Relaxed structures: Bi2SeO5

In Bi2SeO5, every Bi atom was replaced by Y or La. Each began in the structure of Bi2SeO5, and the atoms and the lattice relaxed within its symmetry.

Y2SeO5 (Aem2), unstable to distortion according to a learned potential, relaxed in r2SCAN+rVV10:
{"group": "Aem2", "cell": {"a": 10.664, "b": 15.85, "c": 5.379}, "sites": [["O", "4a", 0, 0, 0.2064], ["O", "4c", 0.2096, 0.25, 0.3288], ["O", "8d", 0.0082, 0.1646, 0.7093], ["O", "8d", 0.258, 0.0479, 0.1368], ["O", "8d", 0.2838, 0.1528, 0.759], ["O", "8d", 0.4456, 0.1608, 0.138], ["Se", "8d", 0.3709, 0.0879, 0.9511], ["Y", "4c", 0.1056, 0.25, 0.971], ["Y", "4c", 0.3812, 0.25, 0.473], ["Y", "8d", 0.1083, 0.0853, 0.4533]]}

Y2SeO5 (Aem2), unstable to distortion according to a learned potential, relaxed in HSE06+D3(BJ):
{"group": "Aem2", "cell": {"a": 10.601, "b": 15.755, "c": 5.347}, "sites": [["O", "4a", 0, 0, 0.2035], ["O", "4c", 0.2098, 0.25, 0.3275], ["O", "8d", 0.0086, 0.1645, 0.7083], ["O", "8d", 0.26, 0.0478, 0.139], ["O", "8d", 0.2845, 0.1526, 0.7613], ["O", "8d", 0.4463, 0.1606, 0.1384], ["Se", "8d", 0.3717, 0.0879, 0.9516], ["Y", "4c", 0.1053, 0.25, 0.9707], ["Y", "4c", 0.3809, 0.25, 0.4732], ["Y", "8d", 0.1081, 0.0853, 0.4509]]}

Y2SeO5 (Aem2), held on the lattice of Bi2SeO5, relaxed in r2SCAN+D3(BJ):
{"group": "Aem2", "cell": {"a": 11.357, "b": 16.273, "c": 5.48}, "sites": [["O", "4a", 0, 0, 0.1908], ["O", "4c", 0.2069, 0.25, 0.3179], ["O", "8d", 0.0108, 0.1652, 0.7048], ["O", "8d", 0.2487, 0.0613, 0.1458], ["O", "8d", 0.2832, 0.1581, 0.765], ["O", "8d", 0.4369, 0.1631, 0.146], ["Se", "8d", 0.3598, 0.0952, 0.9653], ["Y", "4c", 0.102, 0.25, 0.9732], ["Y", "4c", 0.3697, 0.25, 0.4633], ["Y", "8d", 0.0992, 0.0865, 0.4377]]}

Y2SeO5 (Aem2), held on the lattice of Bi2SeO5, relaxed in rVV10:
{"group": "Aem2", "cell": {"a": 11.412, "b": 16.542, "c": 5.569}, "sites": [["O", "4a", 0, 0, 0.1851], ["O", "4c", 0.2089, 0.25, 0.3114], ["O", "8d", 0.0105, 0.1653, 0.6996], ["O", "8d", 0.2522, 0.0603, 0.154], ["O", "8d", 0.281, 0.1597, 0.7686], ["O", "8d", 0.4422, 0.1639, 0.15], ["Se", "8d", 0.3617, 0.0965, 0.9671], ["Y", "4c", 0.1032, 0.25, 0.9685], ["Y", "4c", 0.3712, 0.25, 0.4658], ["Y", "8d", 0.0986, 0.0868, 0.4323]]}

Y2SeO5 (Aem2), held on the lattice of Bi2SeO5, relaxed in r2SCAN+rVV10:
{"group": "Aem2", "cell": {"a": 11.324, "b": 16.243, "c": 5.475}, "sites": [["O", "4a", 0, 0, 0.1926], ["O", "4c", 0.2075, 0.25, 0.3186], ["O", "8d", 0.0105, 0.1653, 0.7057], ["O", "8d", 0.2494, 0.0607, 0.1455], ["O", "8d", 0.2833, 0.1577, 0.764], ["O", "8d", 0.4381, 0.1631, 0.144], ["Se", "8d", 0.3606, 0.0948, 0.964], ["Y", "4c", 0.1024, 0.25, 0.9736], ["Y", "4c", 0.3711, 0.25, 0.4639], ["Y", "8d", 0.0998, 0.0865, 0.4395]]}

Y2SeO5 (Aem2), held on the lattice of Bi2SeO5, relaxed in HSE06+D3(BJ):
{"group": "Aem2", "cell": {"a": 11.319, "b": 16.161, "c": 5.438}, "sites": [["O", "4a", 0, 0, 0.1879], ["O", "4c", 0.2058, 0.25, 0.3179], ["O", "8d", 0.0112, 0.1651, 0.7034], ["O", "8d", 0.2494, 0.0602, 0.1463], ["O", "8d", 0.2842, 0.1576, 0.7666], ["O", "8d", 0.436, 0.1623, 0.1486], ["Se", "8d", 0.3601, 0.0947, 0.9662], ["Y", "4c", 0.1014, 0.25, 0.9723], ["Y", "4c", 0.3683, 0.25, 0.4633], ["Y", "8d", 0.0991, 0.0864, 0.4353]]}
